Relaxed structures: SrRhAs

In SrRhAs, one Sr atom in 8 was replaced by Y, Ba or La. All runs used one cell of 24 atoms, in which the atoms and the lattice relaxed.

SrRhAs (P63/mmc), relaxed in mBEEF (VASP):
{"group": "P6_3/mmc", "cell": {"a": 4.15, "c": 9.332}, "sites": [["As", "2c", "1/3", "2/3", 0.25], ["Rh", "2d", "1/3", "2/3", 0.75], ["Sr", "2a", 0, 0, 0]]}

SrRhAs (P63/mmc), relaxed in HSE06 (our DFT code):
{"group": "P6_3/mmc", "cell": {"a": 4.163, "c": 9.199}, "sites": [["As", "2c", "1/3", "2/3", 0.25], ["Rh", "2d", "1/3", "2/3", 0.75], ["Sr", "2a", 0, 0, 0]]}

SrRhAs (P63/mmc), relaxed in HISS (our DFT code):
{"group": "P6_3/mmc", "cell": {"a": 4.15, "c": 9.204}, "sites": [["As", "2c", "1/3", "2/3", 0.25], ["Rh", "2d", "1/3", "2/3", 0.75], ["Sr", "2a", 0, 0, 0]]}

Y substituting for Sr in SrRhAs (P63/mmc), 1 in 8, relaxed in r2SCAN (our DFT code):
{"group": "P-3m1", "cell": {"a": 8.365, "c": 8.969}, "sites": [["As", "2d", "1/3", "2/3", 0.2556], ["As", "6i", 0.1668, 0.3337, 0.7575], ["Rh", "2d", "1/3", "2/3", 0.7485], ["Rh", "6i", 0.1633, 0.3267, 0.2401], ["Sr", "1b", 0, 0, 0.5], ["Sr", "3e", 0, 0.5, 0], ["Sr", "3f", 0, 0.5, 0.5], ["Y", "1a", 0, 0, 0]]}

Y substituting for Sr in SrRhAs (P63/mmc), 1 in 8, relaxed in PBEsol (our DFT code):
{"group": "P-3m1", "cell": {"a": 8.317, "c": 8.835}, "sites": [["As", "2d", "1/3", "2/3", 0.2551], ["As", "6i", 0.1667, 0.3334, 0.7585], ["Rh", "2d", "1/3", "2/3", 0.7473], ["Rh", "6i", 0.1641, 0.3282, 0.2401], ["Sr", "1b", 0, 0, 0.5], ["Sr", "3e", 0, 0.5, 0], ["Sr", "3f", 0, 0.5, 0.5], ["Y", "1a", 0, 0, 0]]}

Y substituting for Sr in SrRhAs (P63/mmc), 1 in 8, relaxed in mBEEF (VASP):
{"group": "P-3m1", "cell": {"a": 8.299, "c": 9.137}, "sites": [["As", "2d", "1/3", "2/3", 0.257], ["As", "6i", 0.1673, 0.3345, 0.7581], ["Rh", "2d", "1/3", "2/3", 0.7488], ["Rh", "6i", 0.1628, 0.3256, 0.24], ["Sr", "1b", 0, 0, 0.5], ["Sr", "3e", 0, 0.5, 0], ["Sr", "3f", 0, 0.5, 0.5], ["Y", "1a", 0, 0, 0]]}

Y substituting for Sr in SrRhAs (P63/mmc), 1 in 8, relaxed in HSE06 (our DFT code):
{"group": "P-3m1", "cell": {"a": 8.336, "c": 9.002}, "sites": [["As", "2d", "1/3", "2/3", 0.2567], ["As", "6i", 0.1694, 0.3387, 0.7584], ["Rh", "2d", "1/3", "2/3", 0.7465], ["Rh", "6i", 0.1591, 0.3182, 0.2386], ["Sr", "1b", 0, 0, 0.5], ["Sr", "3e", 0, 0.5, 0], ["Sr", "3f", 0, 0.5, 0.5], ["Y", "1a", 0, 0, 0]]}

Y substituting for Sr in SrRhAs (P63/mmc), 1 in 8, relaxed in HISS (our DFT code) (doubtful: the cells may differ in a second way, such as a distortion that only some of them made, so their differences needn't come from the stated change):
{"group": "P-3m1", "cell": {"a": 8.333, "c": 9.07}, "sites": [["As", "2d", "1/3", "2/3", 0.2516], ["As", "6i", 0.1743, 0.3486, 0.7564], ["Rh", "2d", "1/3", "2/3", 0.7462], ["Rh", "6i", 0.1485, 0.2969, 0.2392], ["Sr", "1b", 0, 0, 0.5], ["Sr", "3e", 0, 0.5, 0], ["Sr", "3f", 0, 0.5, 0.5], ["Y", "1a", 0, 0, 0]]}

Ba substituting for Sr in SrRhAs (P63/mmc), 1 in 8, relaxed in r2SCAN (our DFT code):
{"group": "P-3m1", "cell": {"a": 8.378, "c": 9.24}, "sites": [["As", "2d", "1/3", "2/3", 0.2466], ["As", "6i", 0.1677, 0.3354, 0.7444], ["Ba", "1a", 0, 0, 0], ["Rh", "2d", "1/3", "2/3", 0.7492], ["Rh", "6i", 0.1668, 0.3336, 0.2521], ["Sr", "1b", 0, 0, 0.5], ["Sr", "3e", 0, 0.5, 0], ["Sr", "3f", 0, 0.5, 0.5]]}

Ba substituting for Sr in SrRhAs (P63/mmc), 1 in 8, relaxed in PBEsol (our DFT code):
{"group": "P-3m1", "cell": {"a": 8.324, "c": 9.106}, "sites": [["As", "2d", "1/3", "2/3", 0.2469], ["As", "6i", 0.1676, 0.3351, 0.7445], ["Ba", "1a", 0, 0, 0], ["Rh", "2d", "1/3", "2/3", 0.7495], ["Rh", "6i", 0.1667, 0.3335, 0.2519], ["Sr", "1b", 0, 0, 0.5], ["Sr", "3e", 0, 0.5, 0], ["Sr", "3f", 0, 0.5, 0.5]]}

Ba substituting for Sr in SrRhAs (P63/mmc), 1 in 8, relaxed in mBEEF (VASP):
{"group": "P-3m1", "cell": {"a": 8.312, "c": 9.408}, "sites": [["As", "2d", "1/3", "2/3", 0.2464], ["As", "6i", 0.1675, 0.335, 0.7448], ["Ba", "1a", 0, 0, 0], ["Rh", "2d", "1/3", "2/3", 0.7497], ["Rh", "6i", 0.1669, 0.3337, 0.2529], ["Sr", "1b", 0, 0, 0.5], ["Sr", "3e", 0, 0.5, 0], ["Sr", "3f", 0, 0.5, 0.5]]}

Ba substituting for Sr in SrRhAs (P63/mmc), 1 in 8, relaxed in HSE06 (our DFT code):
{"group": "P-3m1", "cell": {"a": 8.338, "c": 9.277}, "sites": [["As", "2d", "1/3", "2/3", 0.2454], ["As", "6i", 0.1682, 0.3363, 0.7447], ["Ba", "1a", 0, 0, 0], ["Rh", "2d", "1/3", "2/3", 0.7492], ["Rh", "6i", 0.1658, 0.3316, 0.2523], ["Sr", "1b", 0, 0, 0.5], ["Sr", "3e", 0, 0.5, 0], ["Sr", "3f", 0, 0.5, 0.5]]}

Ba substituting for Sr in SrRhAs (P63/mmc), 1 in 8, relaxed in HISS (our DFT code) (doubtful: the cells may differ in a second way, such as a distortion that only some of them made, so their differences needn't come from the stated change):
{"group": "P-3m1", "cell": {"a": 8.337, "c": 9.332}, "sites": [["As", "2d", "1/3", "2/3", 0.249], ["As", "6i", 0.1748, 0.3495, 0.7464], ["Ba", "1a", 0, 0, 0], ["Rh", "2d", "1/3", "2/3", 0.7515], ["Rh", "6i", 0.151, 0.302, 0.254], ["Sr", "1b", 0, 0, 0.5], ["Sr", "3e", 0, 0.5, 0], ["Sr", "3f", 0, 0.5, 0.5]]}

La substituting for Sr in SrRhAs (P63/mmc), 1 in 8, relaxed in r2SCAN (our DFT code):
{"group": "P-3m1", "cell": {"a": 8.387, "c": 9.042}, "sites": [["As", "2d", "1/3", "2/3", 0.2507], ["As", "6i", 0.168, 0.3359, 0.7516], ["La", "1a", 0, 0, 0], ["Rh", "2d", "1/3", "2/3", 0.7458], ["Rh", "6i", 0.1636, 0.3272, 0.2427], ["Sr", "1b", 0, 0, 0.5], ["Sr", "3e", 0, 0.5, 0], ["Sr", "3f", 0, 0.5, 0.5]]}

La substituting for Sr in SrRhAs (P63/mmc), 1 in 8, relaxed in PBEsol (our DFT code):
{"group": "P-3m1", "cell": {"a": 8.334, "c": 8.905}, "sites": [["As", "2d", "1/3", "2/3", 0.2504], ["As", "6i", 0.1677, 0.3354, 0.752], ["La", "1a", 0, 0, 0], ["Rh", "2d", "1/3", "2/3", 0.7448], ["Rh", "6i", 0.1643, 0.3285, 0.2425], ["Sr", "1b", 0, 0, 0.5], ["Sr", "3e", 0, 0.5, 0], ["Sr", "3f", 0, 0.5, 0.5]]}

La substituting for Sr in SrRhAs (P63/mmc), 1 in 8, relaxed in mBEEF (VASP):
{"group": "P-3m1", "cell": {"a": 8.321, "c": 9.191}, "sites": [["As", "2d", "1/3", "2/3", 0.2517], ["As", "6i", 0.168, 0.3361, 0.7526], ["La", "1a", 0, 0, 0], ["Rh", "2d", "1/3", "2/3", 0.7462], ["Rh", "6i", 0.1629, 0.3259, 0.2419], ["Sr", "1b", 0, 0, 0.5], ["Sr", "3e", 0, 0.5, 0], ["Sr", "3f", 0, 0.5, 0.5]]}

La substituting for Sr in SrRhAs (P63/mmc), 1 in 8, relaxed in HSE06 (our DFT code):
{"group": "P-3m1", "cell": {"a": 8.36, "c": 9.065}, "sites": [["As", "2d", "1/3", "2/3", 0.2513], ["As", "6i", 0.17, 0.34, 0.7528], ["La", "1a", 0, 0, 0], ["Rh", "2d", "1/3", "2/3", 0.7445], ["Rh", "6i", 0.1595, 0.319, 0.242], ["Sr", "1b", 0, 0, 0.5], ["Sr", "3e", 0, 0.5, 0], ["Sr", "3f", 0, 0.5, 0.5]]}

La substituting for Sr in SrRhAs (P63/mmc), 1 in 8, relaxed in HISS (our DFT code) (doubtful: the cells may differ in a second way, such as a distortion that only some of them made, so their differences needn't come from the stated change):
{"group": "P-3m1", "cell": {"a": 8.348, "c": 9.099}, "sites": [["As", "2d", "1/3", "2/3", 0.25], ["As", "6i", 0.1732, 0.3464, 0.7531], ["La", "1a", 0, 0, 0], ["Rh", "2d", "1/3", "2/3", 0.746], ["Rh", "6i", 0.1531, 0.3062, 0.2432], ["Sr", "1b", 0, 0, 0.5], ["Sr", "3e", 0, 0.5, 0], ["Sr", "3f", 0, 0.5, 0.5]]}
